Relaxed structures: PdAuSn4Sb4

In PdAuSn4Sb4, every Sn atom was replaced by In, Pb or Bi. Each began in the structure of PdAuSn4Sb4, and the atoms and the lattice relaxed within its symmetry.

PdAuIn4Sb4 (C222), relaxed in PBE (SIESTA):
{"group": "C222", "cell": {"a": 6.501, "b": 12.181, "c": 6.654}, "sites": [["Au", "2c", 0, 0.5, 0.5], ["In", "8l", 0.1627, 0.1342, 0.6782], ["Pd", "2a", 0, 0, 0], ["Sb", "8l", 0.1773, 0.3722, 0.1631]]}

PdAuPb4Sb4 (C222), unstable to distortion according to a learned potential, relaxed in PBE (SIESTA):
{"group": "C222", "cell": {"a": 6.797, "b": 12.208, "c": 6.848}, "sites": [["Au", "2c", 0, 0.5, 0.5], ["Pb", "8l", 0.1601, 0.1279, 0.6775], ["Pd", "2a", 0, 0, 0], ["Sb", "8l", 0.1773, 0.3739, 0.1592]]}

PdAuBi4Sb4 (C222), unstable to distortion according to a learned potential, relaxed in PBE (SIESTA):
{"group": "C222", "cell": {"a": 6.651, "b": 12.652, "c": 6.839}, "sites": [["Au", "2c", 0, 0.5, 0.5], ["Bi", "8l", 0.1721, 0.129, 0.6717], ["Pd", "2a", 0, 0, 0], ["Sb", "8l", 0.1879, 0.3657, 0.1501]]}

PdAuPb4Sb4 (C222), held on the lattice of PdAuSn4Sb4, relaxed in PBEsol (VASP):
{"group": "C222", "cell": {"a": 6.433, "b": 11.789, "c": 6.518}, "sites": [["Au", "2c", 0, 0.5, 0.5], ["Pb", "8l", 0.1581, 0.1311, 0.6764], ["Pd", "2a", 0, 0, 0], ["Sb", "8l", 0.1712, 0.3729, 0.161]]}

PdAuPb4Sb4 (C222), held on the lattice of PdAuSn4Sb4, relaxed in PBE (SIESTA):
{"group": "C222", "cell": {"a": 6.609, "b": 12.022, "c": 6.691}, "sites": [["Au", "2c", 0, 0.5, 0.5], ["Pb", "8l", 0.158, 0.1308, 0.6771], ["Pd", "2a", 0, 0, 0], ["Sb", "8l", 0.1732, 0.3725, 0.1612]]}
